Relaxed structures: Hf2S

Biaxial strain was applied to Hf2S in the (10-10) plane. Positive strain is tensile. The atoms and the rest of the lattice relaxed, so that the only stress is the imposed one.

Hf2S (P63/mmc), relaxed in HSE12s+SOC (our DFT code):
{"group": "P6_3/mmc", "cell": {"a": 3.38, "c": 11.745}, "sites": [["Hf", "4f", "1/3", "2/3", 0.1009], ["S", "2b", 0, 0, 0.25]]}

Hf2S (P63/mmc), -2.4% biaxial strain in the (10-10) plane, relaxed in r2SCAN (our DFT code):
{"group": "Cmcm", "cell": {"a": 3.301, "b": 5.993, "c": 11.458}, "sites": [["Hf", "8f", 0, 0.3375, 0.6005], ["S", "4c", 0, 0.0094, 0.75]]}

Hf2S (P63/mmc), -2.4% biaxial strain in the (10-10) plane, relaxed in PBEsol (our DFT code):
{"group": "Cmcm", "cell": {"a": 3.266, "b": 5.936, "c": 11.383}, "sites": [["Hf", "8f", 0, 0.3381, 0.6015], ["S", "4c", 0, 0.0107, 0.75]]}

Hf2S (P63/mmc), -2.4% biaxial strain in the (10-10) plane, relaxed in LDA (GPAW):
{"group": "Cmcm", "cell": {"a": 3.241, "b": 5.898, "c": 11.29}, "sites": [["Hf", "8f", 0, 0.3382, 0.6013], ["S", "4c", 0, 0.0111, 0.75]]}

Hf2S (P63/mmc), -2.4% biaxial strain in the (10-10) plane, relaxed in mBEEF (VASP):
{"group": "Cmcm", "cell": {"a": 3.275, "b": 5.95, "c": 11.362}, "sites": [["Hf", "8f", 0, 0.3372, 0.6001], ["S", "4c", 0, 0.009, 0.75]]}

Hf2S (P63/mmc), -2.4% biaxial strain in the (10-10) plane, relaxed in HSE06 (our DFT code):
{"group": "Cmcm", "cell": {"a": 3.298, "b": 5.981, "c": 11.474}, "sites": [["Hf", "8f", 0, 0.3374, 0.6006], ["S", "4c", 0, 0.009, 0.75]]}

Hf2S (P63/mmc), -2.4% biaxial strain in the (10-10) plane, relaxed in HSE12s+SOC (our DFT code):
{"group": "Cmcm", "cell": {"a": 3.299, "b": 5.976, "c": 11.463}, "sites": [["Hf", "8f", 0, 0.3375, 0.6012], ["S", "4c", 0, 0.0089, 0.75]]}

Hf2S (P63/mmc), -1.2% biaxial strain in the (10-10) plane, relaxed in r2SCAN (our DFT code):
{"group": "Cmcm", "cell": {"a": 3.341, "b": 5.921, "c": 11.599}, "sites": [["Hf", "8f", 0, 0.3356, 0.6005], ["S", "4c", 0, 0.0046, 0.75]]}

Hf2S (P63/mmc), -1.2% biaxial strain in the (10-10) plane, relaxed in PBEsol (our DFT code):
{"group": "Cmcm", "cell": {"a": 3.307, "b": 5.863, "c": 11.523}, "sites": [["Hf", "8f", 0, 0.3358, 0.6016], ["S", "4c", 0, 0.0053, 0.75]]}

Hf2S (P63/mmc), -1.2% biaxial strain in the (10-10) plane, relaxed in LDA (GPAW):
{"group": "Cmcm", "cell": {"a": 3.281, "b": 5.821, "c": 11.429}, "sites": [["Hf", "8f", 0, 0.3359, 0.6014], ["S", "4c", 0, 0.0055, 0.75]]}

Hf2S (P63/mmc), -1.2% biaxial strain in the (10-10) plane, relaxed in mBEEF (VASP):
{"group": "Cmcm", "cell": {"a": 3.315, "b": 5.875, "c": 11.501}, "sites": [["Hf", "8f", 0, 0.3353, 0.6001], ["S", "4c", 0, 0.0043, 0.75]]}

Hf2S (P63/mmc), -1.2% biaxial strain in the (10-10) plane, relaxed in HSE06 (our DFT code):
{"group": "Cmcm", "cell": {"a": 3.339, "b": 5.909, "c": 11.615}, "sites": [["Hf", "8f", 0, 0.3355, 0.6008], ["S", "4c", 0, 0.0043, 0.75]]}

Hf2S (P63/mmc), -1.2% biaxial strain in the (10-10) plane, relaxed in HSE12s+SOC (our DFT code):
{"group": "Cmcm", "cell": {"a": 3.339, "b": 5.908, "c": 11.604}, "sites": [["Hf", "8f", 0, 0.3354, 0.6011], ["S", "4c", 0, 0.0042, 0.75]]}

Hf2S (P63/mmc), +1.2% biaxial strain in the (10-10) plane, relaxed in r2SCAN (our DFT code):
{"group": "Cmcm", "cell": {"a": 3.422, "b": 5.799, "c": 11.881}, "sites": [["Hf", "8f", 0, 0.3309, 0.6], ["S", "4c", 0, 0.0043, 0.25]]}

Hf2S (P63/mmc), +1.2% biaxial strain in the (10-10) plane, relaxed in PBEsol (our DFT code):
{"group": "Cmcm", "cell": {"a": 3.387, "b": 5.734, "c": 11.802}, "sites": [["Hf", "8f", 0, 0.3306, 0.6012], ["S", "4c", 0, 0.0051, 0.25]]}

Hf2S (P63/mmc), +1.2% biaxial strain in the (10-10) plane, relaxed in LDA (GPAW):
{"group": "Cmcm", "cell": {"a": 3.361, "b": 5.687, "c": 11.707}, "sites": [["Hf", "8f", 0, 0.3305, 0.6011], ["S", "4c", 0, 0.0054, 0.25]]}

Hf2S (P63/mmc), +1.2% biaxial strain in the (10-10) plane, relaxed in mBEEF (VASP):
{"group": "Cmcm", "cell": {"a": 3.395, "b": 5.753, "c": 11.781}, "sites": [["Hf", "8f", 0, 0.3312, 0.5993], ["S", "4c", 0, 0.0039, 0.25]]}

Hf2S (P63/mmc), +1.2% biaxial strain in the (10-10) plane, relaxed in HSE06 (our DFT code):
{"group": "Cmcm", "cell": {"a": 3.42, "b": 5.804, "c": 11.897}, "sites": [["Hf", "8f", 0, 0.3312, 0.6003], ["S", "4c", 0, 0.004, 0.25]]}

Hf2S (P63/mmc), +1.2% biaxial strain in the (10-10) plane, relaxed in HSE12s+SOC (our DFT code):
{"group": "Cmcm", "cell": {"a": 3.42, "b": 5.805, "c": 11.886}, "sites": [["Hf", "8f", 0, 0.3312, 0.6007], ["S", "4c", 0, 0.0039, 0.25]]}

Hf2S (P63/mmc), +2.4% biaxial strain in the (10-10) plane, relaxed in r2SCAN (our DFT code):
{"group": "Cmcm", "cell": {"a": 3.463, "b": 5.742, "c": 12.022}, "sites": [["Hf", "8f", 0, 0.3284, 0.5997], ["S", "4c", 0, 0.0084, 0.25]]}

Hf2S (P63/mmc), +2.4% biaxial strain in the (10-10) plane, relaxed in PBEsol (our DFT code):
{"group": "Cmcm", "cell": {"a": 3.427, "b": 5.677, "c": 11.942}, "sites": [["Hf", "8f", 0, 0.3279, 0.6009], ["S", "4c", 0, 0.01, 0.25]]}

Hf2S (P63/mmc), +2.4% biaxial strain in the (10-10) plane, relaxed in LDA (GPAW):
{"group": "Cmcm", "cell": {"a": 3.401, "b": 5.627, "c": 11.845}, "sites": [["Hf", "8f", 0, 0.3276, 0.6008], ["S", "4c", 0, 0.0105, 0.25]]}

Hf2S (P63/mmc), +2.4% biaxial strain in the (10-10) plane, relaxed in mBEEF (VASP):
{"group": "Cmcm", "cell": {"a": 3.436, "b": 5.696, "c": 11.92}, "sites": [["Hf", "8f", 0, 0.329, 0.5989], ["S", "4c", 0, 0.0076, 0.25]]}

Hf2S (P63/mmc), +2.4% biaxial strain in the (10-10) plane, relaxed in HSE06 (our DFT code):
{"group": "Cmcm", "cell": {"a": 3.461, "b": 5.752, "c": 12.038}, "sites": [["Hf", "8f", 0, 0.329, 0.5998], ["S", "4c", 0, 0.0076, 0.25]]}

Hf2S (P63/mmc), +2.4% biaxial strain in the (10-10) plane, relaxed in HSE12s+SOC (our DFT code):
{"group": "Cmcm", "cell": {"a": 3.461, "b": 5.756, "c": 12.026}, "sites": [["Hf", "8f", 0, 0.329, 0.6004], ["S", "4c", 0, 0.0076, 0.25]]}

Hf2S (P63/mmc), +2.4% biaxial strain in the (10-10) plane, other dimensions held, relaxed in r2SCAN (our DFT code):
{"group": "Cmcm", "cell": {"a": 3.463, "b": 5.857, "c": 12.022}, "sites": [["Hf", "8f", 0, 0.3309, 0.5998], ["S", "4c", 0, 0.0041, 0.25]]}

Hf2S (P63/mmc), +2.4% biaxial strain in the (10-10) plane, other dimensions held, relaxed in PBEsol (our DFT code):
{"group": "Cmcm", "cell": {"a": 3.427, "b": 5.797, "c": 11.942}, "sites": [["Hf", "8f", 0, 0.3307, 0.6012], ["S", "4c", 0, 0.0049, 0.25]]}

Hf2S (P63/mmc), +2.4% biaxial strain in the (10-10) plane, other dimensions held, relaxed in LDA (GPAW):
{"group": "Cmcm", "cell": {"a": 3.401, "b": 5.752, "c": 11.845}, "sites": [["Hf", "8f", 0, 0.3306, 0.6012], ["S", "4c", 0, 0.005, 0.25]]}

Hf2S (P63/mmc), +2.4% biaxial strain in the (10-10) plane, other dimensions held, relaxed in mBEEF (VASP):
{"group": "Cmcm", "cell": {"a": 3.436, "b": 5.811, "c": 11.92}, "sites": [["Hf", "8f", 0, 0.3313, 0.5989], ["S", "4c", 0, 0.0036, 0.25]]}

Hf2S (P63/mmc), +2.4% biaxial strain in the (10-10) plane, other dimensions held, relaxed in HSE06 (our DFT code):
{"group": "Cmcm", "cell": {"a": 3.461, "b": 5.854, "c": 12.038}, "sites": [["Hf", "8f", 0, 0.331, 0.6001], ["S", "4c", 0, 0.0041, 0.25]]}

Hf2S (P63/mmc), +2.4% biaxial strain in the (10-10) plane, other dimensions held, relaxed in HSE12s+SOC (our DFT code):
{"group": "Cmcm", "cell": {"a": 3.461, "b": 5.854, "c": 12.026}, "sites": [["Hf", "8f", 0, 0.331, 0.6005], ["S", "4c", 0, 0.0041, 0.25]]}
